Relaxed structures: Hf5VRu4

Films of Hf5VRu4 were cut with (110) or (101) faces. Each has the bulk's composition, and bare surfaces. Indices refer to the conventional cell of the ordered crystal (P4/mmm). On the cubic axes of the simpler crystal in which V and Ru aren't told apart, (110) is of the type {110} and (101) is of the type {510}. The in-plane lattice was held at the bulk's, and all atoms relaxed.

The (101) surface of Hf5VRu4 (P4/mmm), 12.6 Å film, not the ground state, relaxed in r2SCAN (doubtful):
40
Lattice="16.6995 0 0 0 3.2216 0 0 0 24.9396" pbc="T T F"
Hf 9.644 0 6.526
Ru 1.204 1.611 6.702
Hf 12.769 0 7.253
Ru 4.682 1.611 7.389
Hf 16.134 0 7.648
V 7.798 1.611 7.661
Hf 2.636 0 8.246
Ru 10.974 1.611 8.367
Ru 14.109 1.611 8.923
Hf 5.781 0 9.039
Hf 9.021 0 9.645
Ru 0.609 1.611 9.594
Hf 12.243 0 10.339
Ru 3.803 1.611 10.259
Hf 15.439 0 10.857
V 7.047 1.611 11.152
Hf 1.915 0 11.44
Ru 10.406 1.611 11.544
Hf 5.034 0 12.139
Ru 13.564 1.611 12.175
Hf 8.539 0 12.801
Ru 0.009 1.611 12.765
Ru 3.167 1.611 13.395
Hf 11.658 0 13.5
V 6.526 1.611 13.788
Hf 14.833 0 14.082
Hf 1.33 0 14.601
Ru 9.77 1.611 14.68
Hf 4.552 0 15.295
Ru 12.964 1.611 15.345
Hf 7.791 0 15.9
Ru 16.163 1.611 16.016
Ru 2.599 1.611 16.573
Hf 10.937 0 16.694
Hf 14.138 0 17.291
V 5.775 1.611 17.279
Ru 8.891 1.611 17.551
Hf 0.804 0 17.686
Ru 12.368 1.611 18.238
Hf 3.929 0 18.413

The (101) surface of Hf5VRu4 (P4/mmm), 12.6 Å film, not the ground state, relaxed in PBEsol (doubtful):
40
Lattice="16.5401 0 0 0 3.2007 0 0 0 24.9396" pbc="T T F"
Hf 9.539 0 6.562
Ru 1.198 1.6 6.745
Hf 12.636 0 7.278
Ru 4.65 1.6 7.43
Hf 15.967 0 7.67
V 7.732 1.6 7.716
Hf 2.617 0 8.27
Ru 10.857 1.6 8.403
Ru 13.973 1.6 8.948
Hf 5.743 0 9.073
Ru 0.607 1.6 9.607
Hf 8.946 0 9.669
Ru 3.782 1.6 10.275
Hf 12.13 0 10.352
Hf 15.292 0 10.865
V 6.983 1.6 11.149
Hf 1.901 0 11.443
Ru 10.299 1.6 11.554
Hf 5.002 0 12.145
Ru 13.432 1.6 12.181
Hf 8.442 0 12.794
Ru 0.012 1.6 12.758
Ru 3.145 1.6 13.385
Hf 11.542 0 13.497
V 6.46 1.6 13.79
Hf 14.692 0 14.075
Hf 1.313 0 14.587
Ru 9.661 1.6 14.664
Hf 4.497 0 15.271
Ru 12.836 1.6 15.332
Hf 7.7 0 15.866
Ru 16.01 1.6 15.991
Ru 2.587 1.6 16.537
Hf 10.826 0 16.669
V 5.711 1.6 17.223
Hf 14.016 0 17.269
Ru 8.793 1.6 17.51
Hf 0.808 0 17.661
Ru 12.245 1.6 18.195
Hf 3.904 0 18.378
